Relaxed structures: Ag2In2SeTe3

The amount of I in Ag2In2SeTe3 was varied, by putting it in place of one Te atom (site 1 of 2) in cells of 32 and 16 atoms. In each cell the atoms and the lattice relaxed.

Ag2In2SeTe3 (C2), relaxed in TM (VASP):
{"group": "C2", "cell": {"a": 13.939, "b": 6.399, "c": 6.345, "beta": 116.45}, "sites": [["Ag", "4c", 0.1178, 0.0004, 0.8513], ["In", "4c", 0.1229, 0.4806, 0.3787], ["Se", "2b", 0, 0.2487, 0.5], ["Te", "2a", 0, 0.7429, 0], ["Te", "4c", 0.2497, 0.2347, 0.2398]]}

I substituting for Te (site 1 of 2) in Ag2In2SeTe3 (C2), 8.33% I, relaxed in r2SCAN (our DFT code):
32
Lattice="-2.8798 6.4648 5.7644 -2.8798 -6.4648 5.7644 14.1635 0 0.0609" pbc="T T T"
Ag 12.043 0 0.876
Te 2.848 1.524 1.428
In 7.753 -0.198 2.472
Se 5.568 -1.64 2.874
Se 12.716 1.571 2.929
In 10.67 -3.383 3.636
In 3.53 -0.126 3.61
In 10.696 3.105 3.652
Te 1.36 4.757 4.337
Te 1.345 -1.727 4.354
Te 8.473 1.608 4.513
Ag 6.452 -3.071 4.887
Ag -0.793 -0.022 4.923
Ag 6.276 3.245 5.034
I 4.202 -5.001 5.795
Te -2.88 -1.702 5.764
Te 4.202 1.533 5.795
Te -2.88 4.816 5.764
Ag 2.128 3.245 6.556
Ag 1.952 -3.071 6.702
Ag 9.197 -0.022 6.667
Te -0.069 1.608 7.077
Te 7.059 -1.727 7.235
Te 7.044 4.757 7.253
In -2.292 3.105 7.938
In -2.267 -3.383 7.954
In 4.874 -0.126 7.98
Se 2.835 -1.64 8.716
Se -4.312 1.571 8.661
In 0.651 -0.198 9.118
Te 5.556 1.524 10.162
Ag -3.639 0 10.714

I substituting for Te (site 1 of 2) in Ag2In2SeTe3 (C2), 8.33% I, relaxed in PBEsol (our DFT code):
32
Lattice="-2.8474 6.3728 5.6887 -2.8474 -6.3728 5.6887 14.0589 0 0.0875" pbc="T T T"
Ag 11.962 0.009 0.88
Te 2.853 1.514 1.385
In 7.698 -0.205 2.457
Se 5.528 -1.662 2.856
Se 12.638 1.505 2.918
In 10.592 -3.329 3.614
In 3.506 -0.122 3.57
In 10.63 3.058 3.622
Te 1.326 -1.7 4.338
Te 1.337 4.7 4.322
Te 8.403 1.594 4.495
Ag 6.357 -3.063 4.862
Ag -0.77 -0.015 4.872
Ag 6.24 3.202 4.986
I 4.182 -4.89 5.732
Te -2.847 -1.63 5.689
Te 4.182 1.551 5.732
Te -2.847 4.781 5.689
Ag 2.124 3.202 6.479
Ag 2.007 -3.063 6.603
Ag 9.135 -0.015 6.593
Te -0.039 1.594 6.97
Te 7.039 -1.7 7.127
Te 7.027 4.7 7.143
In -2.266 3.058 7.843
In -2.228 -3.329 7.851
In 4.858 -0.122 7.895
Se -4.274 1.505 8.547
Se 2.836 -1.662 8.609
In 0.666 -0.205 9.007
Te 5.511 1.514 10.08
Ag -3.598 0.009 10.585

I substituting for Te (site 1 of 2) in Ag2In2SeTe3 (C2), 8.33% I, relaxed in TM (VASP):
32
Lattice="-2.8433 6.4008 5.7162 -2.8433 -6.4008 5.7162 14.0192 0 0.0781" pbc="T T T"
Ag 11.907 -0.001 0.874
Te 2.842 1.508 1.408
In 7.676 -0.162 2.521
Se 5.5 -1.618 2.84
Se 12.606 1.527 2.914
In 10.556 -3.346 3.636
In 3.465 -0.131 3.594
In 10.608 3.058 3.652
Te 1.334 -1.765 4.344
Te 1.365 4.726 4.288
Te 8.377 1.63 4.561
Ag 6.346 -3.051 4.824
Ag -0.752 -0.047 4.871
Ag 6.182 3.246 5.034
Te -2.843 -1.657 5.716
Te -2.843 4.792 5.716
I 4.166 -4.967 5.755
Te 4.166 1.514 5.755
Ag 2.151 3.246 6.476
Ag 9.085 -0.047 6.639
Ag 1.986 -3.051 6.686
Te -0.044 1.63 6.95
Te 6.999 -1.765 7.166
Te 6.968 4.726 7.223
In -2.223 -3.346 7.874
In 4.867 -0.131 7.917
In -2.275 3.058 7.858
Se -4.273 1.527 8.596
Se 2.833 -1.618 8.67
In 0.657 -0.162 8.989
Te 5.49 1.508 10.103
Ag -3.574 -0.001 10.636

I substituting for Te (site 1 of 2) in Ag2In2SeTe3 (C2), 16.7% I, relaxed in r2SCAN (our DFT code):
16
Lattice="7.1415 -3.231 0.0424 4.2524 3.2425 5.8154 -2.9125 -6.5015 5.7928" pbc="T T T"
Ag 5.037 -3.252 0.791
Se 5.611 -1.701 2.901
In 3.596 -0.158 3.633
Te 1.372 -1.737 4.4
Ag 6.519 -3.108 4.914
I 4.251 -4.946 5.795
Te 4.257 1.551 5.803
Ag 1.932 -3.089 6.766
Te -0.006 -5.001 7.239
Te 7.113 -1.661 7.203
In 4.882 -0.115 8.007
In 4.881 -6.738 8.22
Se 2.856 -1.658 8.771
In 7.834 -3.448 9.254
Te 5.639 -4.879 10.258
Ag 3.44 -3.265 10.837

I substituting for Te (site 1 of 2) in Ag2In2SeTe3 (C2), 16.7% I, relaxed in PBEsol (our DFT code):
16
Lattice="7.0741 -3.182 0.0604 4.2261 3.1907 5.7543 -2.8747 -6.4131 5.726" pbc="T T T"
Ag 4.988 -3.196 0.799
Se 5.573 -1.712 2.883
In 3.566 -0.149 3.603
Te 1.349 -1.709 4.388
Ag 6.416 -3.094 4.89
I 4.215 -4.845 5.754
Te 4.235 1.569 5.75
Ag 1.98 -3.082 6.666
Te 0.023 -4.92 7.133
Te 7.077 -1.636 7.101
In 4.854 -0.115 7.93
In 4.853 -6.641 8.14
Se 2.854 -1.692 8.668
In 7.78 -3.411 9.158
Te 5.586 -4.815 10.189
Ag 3.431 -3.21 10.724

I substituting for Te (site 1 of 2) in Ag2In2SeTe3 (C2), 16.7% I, relaxed in TM (VASP):
16
Lattice="7.0689 -3.1883 0.0592 4.2273 3.2089 5.7655 -2.8849 -6.4507 5.7447" pbc="T T T"
Se 5.548 -1.7 2.849
In 3.548 -0.168 3.627
Te 1.369 -1.768 4.406
Ag 6.466 -3.097 4.83
I 4.219 -4.881 5.773
Te 4.229 1.545 5.763
Ag 9.196 -0.001 6.509
Ag 1.949 -3.066 6.769
Te 7.059 -1.645 7.09
Te 0.015 -4.956 7.193
In 4.858 -0.118 7.938
In 4.833 -6.681 8.175
Se 2.86 -1.647 8.743
In 7.765 -3.386 9.166
Te 5.582 -4.811 10.172
Ag 3.406 -3.236 10.792

I substituting for Te (site 1 of 2) in Ag2In2SeTe3 (C2), 16.7% I, relaxed in HSE06 (our DFT code):
16
Lattice="7.1608 -3.23 0.0225 4.2643 3.2784 5.8172 -2.9413 -6.5102 5.7743" pbc="T T T"
Ag 5.035 -3.244 0.763
Se 5.599 -1.68 2.888
In 3.592 -0.147 3.618
Te 1.358 -1.719 4.355
Ag 6.505 -3.103 4.918
I 4.264 -4.954 5.829
Te 4.253 1.563 5.781
Ag 1.928 -3.078 6.739
Te -0.036 -4.988 7.225
Te 7.12 -1.622 7.193
In 4.895 -0.085 7.982
In 4.871 -6.759 8.233
Se 2.861 -1.603 8.736
In 7.872 -3.382 9.26
Te 5.667 -4.849 10.183
Ag 3.45 -3.261 10.819
